In2TeSe (Fmmm)

The starting structure is that of InTe (I4/mcm), with half of the Te replaced by Se in one ordered arrangement.

How was it computed?
VASP relaxed the cell in r2SCAN, with PBE PAW potentials (Se, In_d, Te), a 450 eV cutoff, Gaussian smearing of 0.02 eV. That geometry also served for G0W0@HSE06 (VASP). A copy was also relaxed with PBEsol (Quantum ESPRESSO).

Computing times, on virtual CPUs of a shared AMD EPYC server
Method | k-points | One run
r2SCAN (VASP) | 5×5×5 | not given
r2SCAN (GPAW) | 5×5×5 | 14 min on 8 CPUs
PBEsol (Quantum ESPRESSO) | 5×5×5 | not given
mBJ (VASP) | 5×5×5 | not given
SCAN+rVV10 (VASP) | 5×5×5 | not given
HSE06 (VASP) | 3×3×3 | not given
G0W0@HSE06 (VASP) | 2×2×2 | not given
evGW0@r2SCAN (VASP) | 2×2×2 | not given
One run is the wall time to compute the 8-atom cell from scratch, at fixed geometry with those k-points, plus any analysis of its bands, orbitals and charges, which differs between methods. Semilocal runs correct the energies, forces and stresses of HSE06 (VASP) for a coarse k-mesh, and a single run's time leaves them out.

A machine-learned potential finds that this structure, once disturbed, distorts and gains at least 5 meV per atom. The G0W0@HSE06 gap is rough, as its basis and k-mesh aren't fully converged. Spin-orbit coupling is left out of the properties listed below, though the crystal holds Te.

Where are the atoms?
The crystal is orthorhombic (Fmmm). Its primitive cell in POSCAR format:
In2TeSe
1.0
-5.0983 3.046 -5.9468
-1.8077 -3.0256 -5.9468
-6.906 0.0204 0
Se In Te
2 4 2
Direct
0.6698 0.3302 0.6698
0.3302 0.6698 0.3302
0.25 0.25 0.25
0.75 0.75 0.75
0.7395 0.2605 0.2605
0.2605 0.7395 0.7395
0.1801 0.1801 0.8199
0.8199 0.8199 0.1801

What does the calculation predict?
Property | Method and value
Band gap (eV) | r2SCAN gives 0.20, G0W0@HSE06 gives 0.61, PBEsol gives 0.00
Formation energy (eV/atom) | r2SCAN gives −0.461, PBEsol gives −0.318
Volume per atom (Å³) | r2SCAN gives 31.12, PBEsol gives 28.61

The r2SCAN gap is so narrow that the bands may be crossed or inverted. The self-consistent evGW0@r2SCAN in the program VASP gives a band gap of 0.62 eV.

What is known of its stability?
At 0 K, the machine-learned potential MACE-MPA-0 finds it unstable, with imaginary vibration at the zone centre (down to 29i cm⁻¹).